Relaxed structures: Cd2BiAsO6

One point defect at a time was put into Cd2BiAsO6: Cd interstitial; H interstitial. The perfect cell has 40 atoms. Its lattice was held, and the atoms relaxed.

A neutral Cd interstitial in Cd2BiAsO6 (Cmc21), 40-atom cell, relaxed in r2SCAN:
41
Lattice="8.6588 0 0 -4.3294 -5.9853 -5.4634 4.3294 5.9853 -5.4634" pbc="T T T"
O 4.503 -0.993 -9.76
O 1.546 0.35 -9.374
O 7.502 0.119 -9.315
Cd 6.146 -1.214 -8.103
Cd 2.695 -1.138 -8.104
Bi 8.751 1.23 -7.941
As 4.157 2.189 -7.919
O 2.725 2.983 -7.509
O 1.765 -3.087 -7.398
O -1.057 -2.866 -7.21
O 4.113 0.657 -7.181
O 5.499 2.947 -7.22
O 8.457 4.092 -6.96
O 4.414 -2.087 -6.848
O 1.178 -0.214 -6.704
O 7.161 0.113 -6.643
Cd -1.593 -4.502 -5.463
Cd 6.005 1.429 -5.363
Cd 1.883 -4.703 -5.283
Bi -0.322 -1.119 -5.314
Cd 2.703 0.653 -5.314
As 8.229 3.762 -5.308
Bi 4.685 5.105 -5.298
As 4.455 -2.141 -5.156
O 8.837 2.198 -5.141
Cd 11.047 3.335 -5.095
O 6.632 3.622 -4.795
O 5.951 -2.685 -4.639
O 3.147 -2.993 -4.492
O 4.284 -0.629 -4.389
O 0.099 -3.882 -4.13
O 4.363 2.043 -4.016
O 1.175 -0.155 -3.937
O 7.172 0.165 -3.891
Cd 2.417 -1.416 -2.736
Bi 8.664 1.215 -2.669
Cd 5.937 -0.975 -2.492
As 4.602 2.242 -2.355
O 4.568 0.795 -1.456
O 1.535 0.206 -1.3
O 7.497 0.096 -1.195

A neutral Cd interstitial in Cd2BiAsO6 (Cmc21), 40-atom cell, relaxed in PBEsol:
41
Lattice="8.6458 0 0 -4.3229 -5.9108 -5.4601 4.3229 5.9108 -5.4601" pbc="T T T"
O 4.512 -0.952 -9.779
O 1.574 0.354 -9.378
O 7.493 0.096 -9.31
Cd 6.115 -1.157 -8.074
Cd 2.697 -1.142 -8.121
Bi 8.755 1.235 -7.944
As 4.124 2.157 -7.916
O 2.634 2.855 -7.475
O 1.807 -3.078 -7.379
O -1.049 -2.803 -7.172
O 4.144 0.596 -7.211
O 5.422 2.971 -7.172
O 8.435 3.992 -7.001
O 4.421 -2.12 -6.861
O 1.169 -0.252 -6.73
O 7.136 0.157 -6.634
Cd -1.58 -4.438 -5.46
Cd 2.65 0.644 -5.37
Cd 1.89 -4.654 -5.272
Bi -0.354 -1.116 -5.305
Cd 5.926 1.38 -5.342
As 8.244 3.699 -5.321
Bi 4.705 5.019 -5.309
As 4.464 -2.098 -5.153
O 8.904 2.145 -5.131
Cd 11.043 3.324 -5.041
O 6.645 3.532 -4.78
O 5.984 -2.602 -4.618
O 3.172 -2.968 -4.448
O 4.271 -0.556 -4.432
O 0.11 -3.773 -4.142
O 4.317 2.09 -4.016
O 1.168 -0.154 -3.946
O 7.125 0.17 -3.872
Cd 2.403 -1.389 -2.744
Bi 8.638 1.227 -2.669
Cd 5.947 -0.989 -2.46
As 4.604 2.219 -2.34
O 4.558 0.757 -1.442
O 1.545 0.228 -1.316
O 7.49 0.08 -1.188

A neutral H interstitial in Cd2BiAsO6 (Cmc21), 40-atom cell, relaxed in r2SCAN:
41
Lattice="8.6588 0 0 -4.3294 -5.9853 -5.4634 4.3294 5.9853 -5.4634" pbc="T T T"
H 6.281 -0.741 -10.114
O 3.954 -0.689 -10.007
O 6.931 -0.226 -9.608
O 1.1 -0.053 -9.43
Cd 2.657 -1.096 -8.085
Bi 8.649 1.199 -8.069
Cd 6.044 -1.4 -7.902
As 4.383 2.162 -7.938
O -1.407 -3.224 -7.264
O 1.365 -2.92 -7.329
O 2.989 2.931 -7.31
O 5.748 2.937 -7.302
O 4.374 0.605 -7.23
O 8.686 3.721 -6.907
O 4.279 -2.223 -6.838
O 7.402 -0.059 -6.761
O 1.376 0.247 -6.731
Cd 1.803 -4.478 -5.531
Bi 4.411 4.795 -5.521
Cd -1.665 -4.8 -5.36
Bi 0.161 -1.111 -5.39
Cd 5.999 1.062 -5.38
Cd 2.626 1.468 -5.387
As 8.541 3.748 -5.195
As 4.386 -2.198 -5.133
O 7.299 2.779 -4.609
O 5.697 -3.073 -4.52
O 2.93 -2.816 -4.5
O 10.032 3.245 -4.531
O 4.522 -0.649 -4.442
O 0.039 -3.823 -4.183
O 4.361 2.199 -4.173
O 7.465 -0.108 -3.984
O 1.483 0.045 -4.033
Cd 2.718 -1.234 -2.673
Bi 8.758 1.149 -2.71
Cd 6.081 -1.196 -2.6
As 4.37 2.171 -2.469
O 4.534 0.626 -1.77
O 1.433 -0.026 -1.289
O 7.429 0.102 -1.251

A neutral H interstitial in Cd2BiAsO6 (Cmc21), 40-atom cell, relaxed in PBEsol:
41
Lattice="8.6458 0 0 -4.3229 -5.9108 -5.4601 4.3229 5.9108 -5.4601" pbc="T T T"
O 4.042 -0.549 -10.058
O 6.994 -0.401 -9.61
O 1.186 -0.031 -9.475
Cd 2.656 -1.131 -8.138
Bi 8.689 1.212 -8.103
As 4.377 2.144 -7.926
Cd 5.99 -1.254 -7.794
O 1.394 -2.895 -7.273
O 4.401 0.557 -7.259
O 2.969 2.874 -7.259
O 5.741 2.933 -7.259
O -1.395 -3.107 -7.211
O 4.266 -2.258 -6.851
O 8.653 3.649 -6.941
O 1.407 0.206 -6.763
O 7.389 0.056 -6.731
Bi 4.479 4.709 -5.557
Cd -1.687 -4.663 -5.362
Cd 1.707 -4.654 -5.449
Bi 0.128 -1.112 -5.42
Cd 2.642 1.385 -5.372
Cd 5.998 1.136 -5.342
As 8.544 3.778 -5.213
As 4.305 -2.189 -5.127
O 10.033 3.219 -4.559
O 5.683 -2.953 -4.451
O 2.891 -2.91 -4.488
O 4.355 -0.6 -4.485
O 7.244 2.911 -4.539
H 10.796 4.735 -4.531
O 0.034 -3.695 -4.187
O 4.341 2.24 -4.172
O 7.381 -0.086 -4.006
O 1.426 0.037 -4.049
Cd 2.716 -1.173 -2.696
Bi 8.698 1.169 -2.719
Cd 6.064 -1.203 -2.629
As 4.367 2.176 -2.447
O 4.502 0.591 -1.805
O 1.453 0.05 -1.329
O 7.419 0.07 -1.272
